Relaxed structures: Ba2TiSnO6

Shear strain was applied to Ba2TiSnO6 between [001] and [110]. The strain is the decrease of the right angle between them, in hundredths of a radian. Indices refer to the conventional cell of the ordered crystal (P4/mmm). On the cubic axes of the simpler crystal in which Ti and Sn aren't told apart, [001] is of the type <100> and [110] is of the type <100>. Only the atoms relaxed in the strained cells.

Ba2TiSnO6 (P4/mmm), relaxed in HSE06 (VASP):
{"group": "P4/mmm", "cell": {"a": 5.719, "c": 4.063}, "sites": [["Ba", "2f", 0, 0.5, 0], ["O", "1a", 0, 0, 0], ["O", "1c", 0.5, 0.5, 0], ["O", "4k", 0.2567, 0.2567, 0.5], ["Sn", "1b", 0, 0, 0.5], ["Ti", "1d", 0.5, 0.5, 0.5]]}

Ba2TiSnO6 (P4/mmm), +1.8% shear strain between [001] and [110], relaxed in HSE06 (VASP):
{"group": "C2/m", "cell": {"a": 8.088, "b": 8.088, "c": 4.063, "beta": 91.03}, "sites": [["Ba", "4f", 0.25, 0.25, 0.5], ["O", "2c", 0, 0, 0.5], ["O", "2d", 0, 0.5, 0.5], ["O", "4g", 0, 0.2567, 0], ["O", "4i", 0.2433, 0.5, 0.0008], ["Sn", "2a", 0, 0, 0], ["Ti", "2b", 0, 0.5, 0]]}

Ba2TiSnO6 (P4/mmm), +1.8% shear strain between [001] and [110], relaxed in PBEsol (Quantum ESPRESSO):
{"group": "C2/m", "cell": {"a": 8.093, "b": 8.093, "c": 4.067, "beta": 91.03}, "sites": [["Ba", "4f", 0.25, 0.25, 0.5], ["O", "2c", 0, 0, 0.5], ["O", "2d", 0, 0.5, 0.5], ["O", "4g", 0, 0.2569, 0], ["O", "4i", 0.2431, 0.5, 0.0008], ["Sn", "2a", 0, 0, 0], ["Ti", "2b", 0, 0.5, 0]]}

Ba2TiSnO6 (P4/mmm), +1.8% shear strain between [001] and [110], relaxed in r2SCAN (VASP):
{"group": "C2/m", "cell": {"a": 8.123, "b": 8.123, "c": 4.079, "beta": 91.03}, "sites": [["Ba", "4f", 0.25, 0.25, 0.5], ["O", "2c", 0, 0, 0.5], ["O", "2d", 0, 0.5, 0.5], ["O", "4g", 0, 0.2563, 0], ["O", "4i", 0.2437, 0.5, 0.0008], ["Sn", "2a", 0, 0, 0], ["Ti", "2b", 0, 0.5, 0]]}

Ba2TiSnO6 (P4/mmm), +3.6% shear strain between [001] and [110], relaxed in HSE06 (VASP):
{"group": "C2/m", "cell": {"a": 8.089, "b": 8.088, "c": 4.064, "beta": 92.06}, "sites": [["Ba", "4f", 0.25, 0.25, 0.5], ["O", "2c", 0, 0, 0.5], ["O", "2d", 0, 0.5, 0.5], ["O", "4g", 0, 0.2567, 0], ["O", "4i", 0.2433, 0.5, 0.0017], ["Sn", "2a", 0, 0, 0], ["Ti", "2b", 0, 0.5, 0]]}

Ba2TiSnO6 (P4/mmm), +3.6% shear strain between [001] and [110], relaxed in PBEsol (Quantum ESPRESSO):
{"group": "C2/m", "cell": {"a": 8.094, "b": 8.093, "c": 4.068, "beta": 92.06}, "sites": [["Ba", "4f", 0.25, 0.25, 0.5], ["O", "2c", 0, 0, 0.5], ["O", "2d", 0, 0.5, 0.5], ["O", "4g", 0, 0.2569, 0], ["O", "4i", 0.2431, 0.5, 0.0016], ["Sn", "2a", 0, 0, 0], ["Ti", "2b", 0, 0.5, 0]]}

Ba2TiSnO6 (P4/mmm), +3.6% shear strain between [001] and [110], relaxed in r2SCAN (VASP):
{"group": "C2/m", "cell": {"a": 8.124, "b": 8.123, "c": 4.079, "beta": 92.06}, "sites": [["Ba", "4f", 0.25, 0.25, 0.5], ["O", "2c", 0, 0, 0.5], ["O", "2d", 0, 0.5, 0.5], ["O", "4g", 0, 0.2563, 0], ["O", "4i", 0.2437, 0.5, 0.0015], ["Sn", "2a", 0, 0, 0], ["Ti", "2b", 0, 0.5, 0]]}

Ba2TiSnO6 (P4/mmm), +5.4% shear strain between [001] and [110], relaxed in HSE06 (VASP):
{"group": "C2/m", "cell": {"a": 8.091, "b": 8.088, "c": 4.065, "beta": 93.09}, "sites": [["Ba", "4f", 0.25, 0.25, 0.5], ["O", "2c", 0, 0, 0.5], ["O", "2d", 0, 0.5, 0.5], ["O", "4g", 0, 0.2566, 0], ["O", "4i", 0.2433, 0.5, 0.0025], ["Sn", "2a", 0, 0, 0], ["Ti", "2b", 0, 0.5, 0]]}

Ba2TiSnO6 (P4/mmm), +5.4% shear strain between [001] and [110], relaxed in PBEsol (Quantum ESPRESSO):
{"group": "C2/m", "cell": {"a": 8.096, "b": 8.093, "c": 4.069, "beta": 93.09}, "sites": [["Ba", "4f", 0.25, 0.25, 0.5], ["O", "2c", 0, 0, 0.5], ["O", "2d", 0, 0.5, 0.5], ["O", "4g", 0, 0.2569, 0], ["O", "4i", 0.2431, 0.5, 0.0024], ["Sn", "2a", 0, 0, 0], ["Ti", "2b", 0, 0.5, 0]]}

Ba2TiSnO6 (P4/mmm), +5.4% shear strain between [001] and [110], relaxed in r2SCAN (VASP):
{"group": "C2/m", "cell": {"a": 8.126, "b": 8.123, "c": 4.08, "beta": 93.09}, "sites": [["Ba", "4f", 0.25, 0.25, 0.5], ["O", "2c", 0, 0, 0.5], ["O", "2d", 0, 0.5, 0.5], ["O", "4g", 0, 0.2562, 0], ["O", "4i", 0.2437, 0.5, 0.0022], ["Sn", "2a", 0, 0, 0], ["Ti", "2b", 0, 0.5, 0]]}
